Relaxed structures: MgGeN2

In MgGeN2, one Ge atom in 9 was replaced by Al, Si or In. All runs used one cell of 36 atoms, in which the atoms and the lattice relaxed.

Al substituting for Ge in MgGeN2 (P3m1), 1 in 9, spin-polarized, relaxed in PBE (GPAW):
{"group": "R3m", "cell": {"a": 9.694, "c": 16.288}, "sites": [["Al", "3a", 0, 0, 0.1167], ["Ge", "3a", 0, 0, 0.453], ["Ge", "3a", 0, 0, 0.787], ["Ge", "18c", 0.003, 0.3342, 0.786], ["Mg", "9b", 0.2205, 0.1102, 0.2747], ["Mg", "9b", 0.2221, 0.1111, 0.6077], ["Mg", "9b", 0.2221, 0.4442, 0.6087], ["N", "3a", 0, 0, 0.2283], ["N", "3a", 0, 0, 0.563], ["N", "3a", 0, 0, 0.8971], ["N", "9b", 0.221, 0.4421, 0.7407], ["N", "9b", 0.2217, 0.4435, 0.0741], ["N", "9b", 0.2222, 0.1111, 0.7409], ["N", "18c", 0.0002, 0.3334, 0.8964]]}

Si substituting for Ge in MgGeN2 (P3m1), 1 in 9, relaxed in PBE (GPAW):
{"group": "R3m", "cell": {"a": 9.689, "c": 16.214}, "sites": [["Ge", "3a", 0, 0, 0.1202], ["Ge", "3a", 0, 0, 0.7872], ["Ge", "18c", 0.001, 0.3322, 0.4538], ["Mg", "9b", 0.2189, 0.1095, 0.6054], ["Mg", "9b", 0.2209, 0.1105, 0.2747], ["Mg", "9b", 0.2221, 0.1111, 0.9409], ["N", "3a", 0, 0, 0.2299], ["N", "3a", 0, 0, 0.5556], ["N", "3a", 0, 0, 0.8971], ["N", "9b", 0.2104, 0.1052, 0.4091], ["N", "9b", 0.2216, 0.1108, 0.7398], ["N", "9b", 0.2221, 0.4442, 0.7404], ["N", "18c", 0.0002, 0.3335, 0.8972], ["Si", "3a", 0, 0, 0.4528]]}

In substituting for Ge in MgGeN2 (P3m1), 1 in 9, spin-polarized, relaxed in PBE (GPAW):
{"group": "R3m", "cell": {"a": 9.781, "c": 16.363}, "sites": [["Ge", "3a", 0, 0, 0.1205], ["Ge", "3a", 0, 0, 0.7857], ["Ge", "18c", 0.001, 0.3303, 0.119], ["In", "3a", 0, 0, 0.4513], ["Mg", "9b", 0.2202, 0.4404, 0.2776], ["Mg", "9b", 0.221, 0.442, 0.9399], ["Mg", "9b", 0.2221, 0.4442, 0.6064], ["N", "3a", 0, 0, 0.2307], ["N", "3a", 0, 0, 0.5774], ["N", "3a", 0, 0, 0.8957], ["N", "9b", 0.2107, 0.4213, 0.0699], ["N", "9b", 0.2208, 0.4417, 0.4087], ["N", "9b", 0.2222, 0.1111, 0.0743], ["N", "18c", 0.0011, 0.3343, 0.229]]}
